Computed properties of Hf2ZrAl3 (Cmmm)

This crystal was derived from Hf2ZrIn3 (Cmmm) by replacing In by Al.

Structure relaxed by r2SCAN in our DFT code. Relaxed separately: the hybrid HSE06 (our DFT code), PBEsol (our DFT code) and the machine-learned potential PET-OMat-S.

Computing times, on virtual CPUs of a shared AMD EPYC server
Method | k-points | One run
r2SCAN (our DFT code) | 9×9×9 | 63 s on 1 CPU
PBEsol (our DFT code) | 9×9×9 | 49 s on 1 CPU
r2SCAN+rVV10 (VASP) | 9×9×9 | not given
OFR2 (VASP) | 9×9×9 | not given
HSE06 (our DFT code) | 7×7×7 | 1.8 min on 4 CPUs
HISS (our DFT code) | 7×7×7 | 74 s on 4 CPUs
PET-OMat-S | n/a | under 1 s on 1 CPU
One run is the wall time to compute the 6-atom cell from scratch, at fixed geometry with those k-points, plus any analysis of its bands, orbitals and charges, which differs between methods.

HSE06 tends to make a metal's bands too wide and its moments too large, so a GGA is often nearer to measurement. The density of states is a broadened average over interpolated bands, and can be 20% or more from the value at the Fermi level itself.

{"space_group": "Cmmm (No. 65)", "abc_angstrom": [4.244, 12.766, 4.167], "angles": [90, 90, 90], "sites": [["Zr", "2a", 0, 0, 0], ["Al", "2c", 0, 0.5, 0.5], ["Al", "4j", 0, 0.1682, 0.5], ["Hf", "4i", 0, 0.3324, 0]]}

Property | r2SCAN | HSE06 | PBEsol | PET-OMat-S
Formation energy (eV/atom) | −0.426 | −0.420 | −0.398 | −0.384
Volume per atom (Å³) | 18.81 | 18.90 | 18.44 | 18.97
Bulk modulus (GPa) | n/a | 113 | 115 | 105
Density of states at E_F (states/eV per atom) | 0.67 | 0.53 | 0.74 | n/a
Shear modulus (GPa) | n/a | 68 | 63 | 54
Debye temperature from elasticity (K) | n/a | 368 | 353 | 328
Highest phonon at Γ (cm⁻¹) | 306 | 303 | 302 | 297

It has no band gap in r2SCAN, and the states at the Fermi level are mainly Hf d and Zr d. It has none in HSE06 or HISS either.

At 0 K, r2SCAN finds no imaginary vibration at the zone centre.